Relaxed structures: Sn3Ge2SiN8

One point defect at a time was put into Sn3Ge2SiN8: N vacancy (site 2 of 8); Ge vacancy (site 2 of 2); Sn interstitial. The perfect cell has 28 atoms. Its lattice was held, and the atoms relaxed.

Sn3Ge2SiN8 (Pm), relaxed in PBEsol (VASP):
{"group": "Pm", "cell": {"a": 8.235, "b": 3.209, "c": 8.305, "beta": 117.85}, "sites": [["Ge", "1a", 0.2386, 0, 0.8492], ["Ge", "1b", 0.7617, 0.5, 0.1655], ["N", "1a", 0.3291, 0, 0.6859], ["N", "1a", 0.3366, 0, 0.2824], ["N", "1a", 0.7344, 0, 0.0412], ["N", "1a", 0.9883, 0, 0.709], ["N", "1b", 0.0014, 0.5, 0.3585], ["N", "1b", 0.3066, 0.5, 0.9868], ["N", "1b", 0.6371, 0.5, 0.6441], ["N", "1b", 0.6431, 0.5, 0.304], ["Si", "1b", 0.4065, 0.5, 0.2262], ["Sn", "1a", 0.1729, 0, 0.4122], ["Sn", "1a", 0.6005, 0, 0.7634], ["Sn", "1b", 0.8433, 0.5, 0.5715]]}

A neutral N vacancy (site 2 of 8) in Sn3Ge2SiN8 (Pm), 28-atom cell, spin-polarized, relaxed in PBEsol (VASP):
27
Lattice="0 -6.4182 0 8.5376 0 -0.0395 4.2345 3.2091 7.0632" pbc="T T T"
N 2.663 -4.814 0.422
N 2.589 -1.605 0.48
Si 2.728 -3.206 1.304
Si 2.728 -0.003 1.304
Sn 6.045 -3.2 1.785
Sn 6.045 -0.009 1.785
N 7.227 -1.605 1.98
N 7.228 -4.814 2.162
N 9.791 -3.193 2.231
N 9.791 -0.016 2.231
N 4.089 -3.219 2.383
N 4.089 0.01 2.383
Ge 8.894 -1.605 2.711
Ge 8.987 -4.814 2.752
Ge 3.959 -3.234 4.214
Ge 3.959 0.025 4.214
N 8.554 -1.605 4.513
N 5.763 -3.229 4.657
N 5.763 0.02 4.657
N 3.282 -1.605 4.819
N 3.197 1.605 4.857
Sn 6.708 -1.605 5.409
Sn 6.785 1.605 5.437
Sn 9.761 1.605 5.557
Sn 10.091 -1.605 5.832
N 9.756 -3.26 6.868
N 9.756 0.05 6.868

A neutral Ge vacancy (site 2 of 2) in Sn3Ge2SiN8 (Pm), 28-atom cell, spin-polarized, relaxed in PBEsol (VASP):
27
Lattice="0 -6.4182 0 8.5376 0 -0.0395 4.2345 3.2091 7.0632" pbc="T T T"
N 5.48 0 0.056
N 2.564 -4.807 0.311
N 2.564 -1.612 0.311
Si 2.649 -3.209 1.22
Si 2.571 0 1.163
N 7.209 -4.817 1.936
Sn 6 -3.209 1.893
N 7.209 -1.601 1.936
N 9.741 -3.209 2.167
N 3.946 0 2.203
Sn 5.99 0 2.164
N 9.705 0 2.16
N 3.975 -3.209 2.378
Ge 8.876 -4.799 2.693
Ge 8.876 -1.619 2.693
Ge 3.953 -3.209 4.241
N 5.85 -3.209 4.384
N 5.881 0 4.372
N 8.642 -1.669 4.526
N 8.642 1.669 4.526
N 3.473 -1.726 5.171
N 3.473 1.726 5.171
Sn 6.711 -1.589 5.285
Sn 6.711 1.589 5.285
Sn 10.156 -1.623 5.924
Sn 10.156 1.623 5.924
N 9.635 0 6.973

A neutral Sn interstitial in Sn3Ge2SiN8 (Pm), 28-atom cell, relaxed in PBEsol (VASP):
29
Lattice="0 -6.4182 0 8.5376 0 -0.0395 4.2345 3.2091 7.0632" pbc="T T T"
N 5.938 0 -0.004
Sn 8.275 0 0.14
N 2.524 -4.812 0.478
N 2.524 -1.606 0.478
Si 2.575 -3.209 1.278
Si 2.659 0 1.327
N 7.38 -4.907 1.812
Sn 6.105 -3.209 1.831
N 7.38 -1.511 1.812
N 4.012 -3.209 2.161
Sn 6.016 0 2.204
N 9.77 -3.209 2.366
N 4.012 0 2.407
N 9.814 0 2.381
Ge 8.916 -4.801 2.842
Ge 8.916 -1.617 2.842
Ge 3.931 -3.209 3.95
N 5.826 -3.209 3.955
Ge 3.881 0 4.237
N 5.757 0 4.54
N 8.451 -1.582 4.578
N 8.451 1.582 4.578
N 3.248 -1.663 4.828
N 3.248 1.663 4.828
Sn 6.572 -1.775 5.4
Sn 6.572 1.775 5.4
Sn 9.984 -1.627 5.829
Sn 9.984 1.627 5.829
N 10.081 0 6.903
